Relaxed structures: CrB4

Biaxial strain was applied to CrB4 in the (010) plane. Positive strain is tensile. The atoms and the rest of the lattice relaxed, so that the only stress is the imposed one.

CrB4 (Immm), +1% biaxial strain in the (010) plane, relaxed in PBEsol (GPAW):
{"group": "Immm", "cell": {"a": 2.859, "b": 4.698, "c": 5.521}, "sites": [["B", "8l", 0, 0.1964, 0.3423], ["Cr", "2a", 0, 0, 0]]}

CrB4 (Immm), +2% biaxial strain in the (010) plane, relaxed in PBEsol (GPAW):
{"group": "Immm", "cell": {"a": 2.887, "b": 4.684, "c": 5.576}, "sites": [["B", "8l", 0, 0.1971, 0.3423], ["Cr", "2a", 0, 0, 0]]}

CrB4 (Immm), +3% biaxial strain in the (010) plane, relaxed in PBEsol (GPAW):
{"group": "Immm", "cell": {"a": 2.915, "b": 4.67, "c": 5.631}, "sites": [["B", "8l", 0, 0.1977, 0.3422], ["Cr", "2a", 0, 0, 0]]}

CrB4 (Immm), +3% biaxial strain in the (010) plane, other dimensions held, relaxed in PBEsol (GPAW):
{"group": "Immm", "cell": {"a": 2.915, "b": 4.713, "c": 5.631}, "sites": [["B", "8l", 0, 0.1973, 0.3421], ["Cr", "2a", 0, 0, 0]]}
